Tetragonal SmCr4Cd8 from first principles

The starting structure is that of SmCr4Al8 (I4/mmm), with Al replaced by Cd.

Method
VASP relaxed the atoms and the lattice in PBE, with PBE PAW potentials (Cr_pv, Cd, Sm_3), a 520 eV cutoff, Gaussian smearing of 0.1 eV and 5×3×3 k-points along the computed cell's own vectors. The spins are collinear and spin–orbit coupling is left out, so no moment has an orbital part. An atom's moment is the part within a sphere round it, so the atoms' moments needn't add up to the cell's. In a test, such moments on V to Ni lay typically 0.2 to 0.4 μB from measured ordered moments. In a test, a search of spin orders like the one below ended with antiparallel spins for three in four known antiferromagnets, and with parallel ones for seven in eight ferromagnets.

Computing times, on virtual CPUs of a shared server
Method | k-points | Work | Runs | Total CPU time
PBE (VASP) | 5×3×3 | 1 cell of 26 atoms, relaxed | 13 | 11 h
A total includes any relaxation, mostly from another method's geometry, and further runs for band edges, spin states, other properties or references, whose cells and meshes can differ.

The 4f electrons of Sm are frozen in the core, as in Sm³⁺, so no computed moment includes theirs. By Hund's rules the free ion has 0.71 μB, from spin and orbit together, and a crystal's field can lower that. The PBE formation energy is against the pure elements, each relaxed by the same method, and has no fitted corrections. In a test on known compounds, such values lay typically 0.05 eV per atom from measured enthalpies, and over 0.18 in one case of ten.

Results
Net spin moment of the 26-atom cell, without the 4f electrons of Sm: PBE gives 0.00 μB
Formation energy: PBE gives 0.183 eV/atom
Volume: PBE gives 20.74 Å³ per atom

In PBE the state given has antiparallel spins that cancel, and no gap or one of under 0.1 eV. Its spins started with sizes of 3 μB on Cr. The cell was doubled to hold this order. The crystal was first relaxed from a start with parallel spins, and two other patterns of signs were then tried at that geometry. The lower lay 47 meV per atom of Cr below the first state, so it was relaxed in its turn and is the one given. The first had parallel spins, with a net moment of 30.35 μB for this cell. An order that wasn't tried may lie lower. The relaxation kept the symmetry of the atoms and their starting spins. Any distortions of under 0.02 Å were then averaged out.

As the formation energy is positive, the crystal is unstable against its elements in this method.

Structure
The crystal is tetragonal (I4/mmm). Its 26-atom cell in JSON:
{"lattice_angstrom": [[0.0, 0.0, 5.2807], [0.0, 10.1055, 0.0], [-10.1055, 0.0, 0.0]], "species": ["Cr", "Cr", "Cr", "Cr", "Cr", "Cr", "Cr", "Cr", "Cd", "Cd", "Cd", "Cd", "Cd", "Cd", "Cd", "Cd", "Cd", "Cd", "Cd", "Cd", "Cd", "Cd", "Cd", "Cd", "Sm", "Sm"], "fractional": [[0.75, 0.25, 0.75], [0.25, 0.25, 0.75], [0.25, 0.75, 0.75], [0.25, 0.25, 0.25], [0.25, 0.75, 0.25], [0.75, 0.75, 0.25], [0.75, 0.25, 0.25], [0.75, 0.75, 0.75], [0.0, 0.3459, 0.0], [0.0, 0.6541, 0.0], [0.0, 0.0, 0.3459], [0.0, 0.0, 0.6541], [0.0, 0.2878, 0.5], [0.5, 0.2122, 0.0], [0.5, 0.0, 0.7878], [0.0, 0.5, 0.7122], [0.5, 0.8459, 0.5], [0.5, 0.1541, 0.5], [0.5, 0.5, 0.8459], [0.5, 0.5, 0.1541], [0.5, 0.7878, 0.0], [0.0, 0.7122, 0.5], [0.0, 0.5, 0.2878], [0.5, 0.0, 0.2122], [0.0, 0.0, 0.0], [0.5, 0.5, 0.5]]}

Spin moments in μB, without the 4f electrons of Sm, in the same order of atoms:
PBE: 3.48 −3.48 3.48 3.48 −3.48 3.48 −3.48 −3.48 0.00 0.00 0.00 0.00 0.00 0.00 0.00 0.00 0.00 0.00 0.00 0.00 0.00 0.00 0.00 0.00 0.00 0.00